HfZr2Se3Te3 (Cm)

The starting structure is that of ZrSe2 (P-3m1), with 1/3 of the Zr replaced by Hf and 1/2 of the Se replaced by Te in one ordered arrangement.

VASP relaxed the cell in r2SCAN+D3(BJ), with PBE PAW potentials (Se, Zr_sv, Te, Hf_pv), a 450 eV cutoff, Gaussian smearing of 0.1 eV. That geometry also served for LDA (GPAW). A copy was also relaxed with rev-vdW-DF2 (VASP).

Computing times, on virtual CPUs of a shared Intel Xeon server
Method | k-points | One run
r2SCAN+D3(BJ) (VASP) | 8×8×4 | not given
r2SCAN+D3(BJ) (GPAW) | 8×8×4 | 8.9 min on 8 CPUs
rev-vdW-DF2 (VASP) | 8×8×4 | not given
LDA (GPAW) | 8×8×4 | 12 min on 2 CPUs
r2SCAN-L (VASP) | 8×8×4 | not given
HSE06+D3(BJ) (VASP) | 5×5×2 | not given
N12-SX (VASP) | 5×5×2 | not given
One run is the wall time to compute the 9-atom cell from scratch, at fixed geometry with those k-points, plus any analysis of its bands, orbitals and charges, which differs between methods.

The density of states is a broadened average over interpolated bands, and can be 20% or more from the value at the Fermi level itself.

The crystal is monoclinic (Cm). Its primitive cell in POSCAR format:
HfZr2Se3Te3
1.0
0 -3.8595 0
-7.3101 1.9298 0.0871
2.811 0 -9.0986
Se Zr Te Hf
3 2 3 1
Direct
0.1913 0.3827 0.1484
0.1449 0.2899 0.5121
0.5243 0.0486 0.814
0.0048 0.0095 0.9964
0.3333 0.6666 0.6658
0.7945 0.589 0.8654
0.4649 0.9297 0.1995
0.8734 0.7469 0.4668
0.6685 0.3371 0.3316

Method | Formation energy (eV/atom) | Volume per atom (Å³) | Density of states within 0.4 eV of E_F (states/eV per atom)
r2SCAN+D3(BJ) | −1.293 | 28.42 | 0.19
rev-vdW-DF2 | −1.106 | 27.73 | 0.26
LDA | n/a | n/a | 0.26

It has no band gap in r2SCAN+D3(BJ).